Relaxed structures: Pt4Cu3

In Pt4Cu3, every Pt atom was replaced by Ni, Pd or Ir. Each began in the structure of Pt4Cu3, and the atoms and the lattice relaxed within its symmetry.

Ni4Cu3 (R3), spin-polarized, relaxed in PBEsol:
{"group": "R3", "cell": {"a": 6.548, "c": 6.065}, "sites": [["Cu", "9b", 0.1434, 0.4284, 0.9937], ["Ni", "3a", 0, 0, 0.9863], ["Ni", "9b", 0.0472, 0.8101, 0.6629]]}

Pd4Cu3 (R3), relaxed in PBEsol:
{"group": "R3", "cell": {"a": 7.042, "c": 6.502}, "sites": [["Cu", "9b", 0.1424, 0.4296, 0.9937], ["Pd", "3a", 0, 0, 0.0052], ["Pd", "9b", 0.0482, 0.8093, 0.6567]]}

Ir4Cu3 (R3), relaxed in PBEsol:
{"group": "R3", "cell": {"a": 6.973, "c": 6.517}, "sites": [["Cu", "9b", 0.145, 0.4332, 0.9936], ["Ir", "3a", 0, 0, 0.9906], ["Ir", "9b", 0.0474, 0.8075, 0.6616]]}

Ir4Cu3 (R3), relaxed in HSE06:
{"group": "R3", "cell": {"a": 6.986, "c": 6.566}, "sites": [["Cu", "9b", 0.1452, 0.4342, 0.9936], ["Ir", "3a", 0, 0, 0.9863], ["Ir", "9b", 0.0482, 0.8071, 0.663]]}

Ni4Cu3 (R3), held on the lattice of Pt4Cu3, spin-polarized, relaxed in r2SCAN:
{"group": "R3", "cell": {"a": 7.132, "c": 6.597}, "sites": [["Cu", "9b", 0.1441, 0.4263, 0.9942], ["Ni", "3a", 0, 0, 0.9758], ["Ni", "9b", 0.0442, 0.8134, 0.666]]}

Ni4Cu3 (R3), held on the lattice of Pt4Cu3, spin-polarized, relaxed in PBEsol:
{"group": "R3", "cell": {"a": 7.093, "c": 6.561}, "sites": [["Cu", "9b", 0.1434, 0.4261, 0.9946], ["Ni", "3a", 0, 0, 0.9763], ["Ni", "9b", 0.0461, 0.8114, 0.6654]]}
